Computed properties of Mn2AuAl (Pmmm)

The starting structure is that of MnHg (P4/mmm), with Hg replaced by equal parts of Au and Al in one ordered arrangement.

VASP relaxed the cell in PBEsol, with PBE PAW potentials (Al, Mn_pv, Au), a 500 eV cutoff, Gaussian smearing of 0.1 eV. A copy was also relaxed with the machine-learned potential PET-OMat-S.

Computing times, on virtual CPUs of a shared server
Method | k-points | One run
PBEsol (VASP) | 13×10×7 | 2.4 min on 2 CPUs
PET-OMat-S | n/a | under 1 s on 1 CPU
One run is the wall time to compute the 4-atom cell from scratch, at fixed geometry with those k-points, plus any analysis of its bands, orbitals and charges, which differs between methods.

The density of states is a broadened average over interpolated bands, and can be 20% or more from the value at the Fermi level itself. The formation energy's elemental references include antiferromagnetic fcc Mn. The Fermi velocity is from interpolated bands, which at times puts it 10 to 20% too low. Bulk Mn2AuAl was computed with parallel spins. At its relaxed geometry under PBEsol, the lower of two antiparallel starts ends within 15 meV per magnetic atom, so the true order is left open.

{"space_group": "Pmmm (No. 47)", "abc_angstrom": [2.802, 3.704, 5.421], "angles": [90, 90, 90], "sites": [["Al", "1c", 0, 0, 0.5], ["Mn", "2t", 0.5, 0.5, 0.2615], ["Au", "1a", 0, 0, 0]]}

At 0 K, PBEsol finds no imaginary vibration at the zone centre.

Property | PBEsol | PET-OMat-S
Formation energy (eV/atom) | −0.052 | −0.135
Spin moment per atom (μB) | 1.49 | n/a
Volume per atom (Å³) | 14.06 | 14.84
Bulk modulus (GPa) | n/a | 100
Density of states at E_F (states/eV per atom) | 0.81 | n/a
Highest phonon at Γ (cm⁻¹) | 304 | 285
Mean Fermi velocity (10⁵ m/s) | 3.1 | n/a

It has no band gap in PBEsol, and the states at the Fermi level are mainly Mn d.